Hf3VMoC5 (Cm)

Hf3VMoC5 was modelled from Ti3V2C5 (C2/m; itself made from TiC by substitution) by replacing 50% of the V by Mo in an ordered pattern, then replacing Ti by Hf.

How was it computed?
Our DFT code relaxed the cell in r2SCAN, with our DFT code's soft PAW datasets, plane waves to 500 eV, Gaussian smearing of 0.1 eV. A copy was also relaxed with the hybrid HSE06 (our DFT code) and PBEsol (our DFT code).

Computing times, on virtual CPUs of a shared AMD EPYC server
Method | k-points | One run
r2SCAN (our DFT code) | 8×8×8 | 3.5 min on 1 CPU
PBEsol (our DFT code) | 8×8×8 | 1.8 min on 1 CPU
MS0 (VASP) | 8×8×8 | not given
r2SCAN+SOC (our DFT code) | 8×8×8 | 2.3 min on 4 CPUs
HSE06 (our DFT code) | 8×8×8 | 2 min on 8 CPUs
One run is the wall time to compute the 10-atom cell from scratch, at fixed geometry with those k-points, plus any analysis of its bands, orbitals and charges, which differs between methods.

The formation energy's elemental references include diamond-cubic C. HSE06 tends to make a metal's bands too wide and its moments too large, so a GGA is often nearer to measurement. The density of states is a broadened average over interpolated bands, and can be 20% or more from the value at the Fermi level itself.

Where are the atoms?
data_Hf3VMoC5
_symmetry_space_group_name_H-M 'Cm'
_symmetry_Int_Tables_number 8
_cell_length_a 10.008
_cell_length_b 4.507
_cell_length_c 7.084
_cell_angle_alpha 90
_cell_angle_beta 134.92
_cell_angle_gamma 90
loop_
_atom_site_label
_atom_site_fract_x
_atom_site_fract_y
_atom_site_fract_z
C1 0.894 0 0.6934
C2 0.3044 0 0.8961
C3 0.6945 0 0.0976
C4 0.1095 0 0.3113
C5 0.497 0 0.5043
Hf1 0.802 0 0.9031
Hf2 0.1965 0 0.0963
Hf3 0.0012 0 0.5016
Mo1 0.6044 0 0.3063
V1 0.3966 0 0.69

What does the calculation predict?
Property | Method and value
Formation energy (eV/atom) | r2SCAN gives −0.723, HSE06 gives −0.635, PBEsol gives −0.640
Volume per atom (Å³) | r2SCAN gives 11.31, HSE06 gives 11.19, PBEsol gives 11.08
Density of states at E_F (states/eV per atom) | r2SCAN gives 0.30, HSE06 gives 0.23, PBEsol gives 0.32

It has no band gap in r2SCAN, and the states at the Fermi level are mainly V d, C p and Mo d. It has none in HSE06 either.

What is known of its stability?
At 0 K, the machine-learned potential PET-OMat-S finds it unstable, with imaginary vibration in a supercell of 80 atoms (down to 81i cm⁻¹).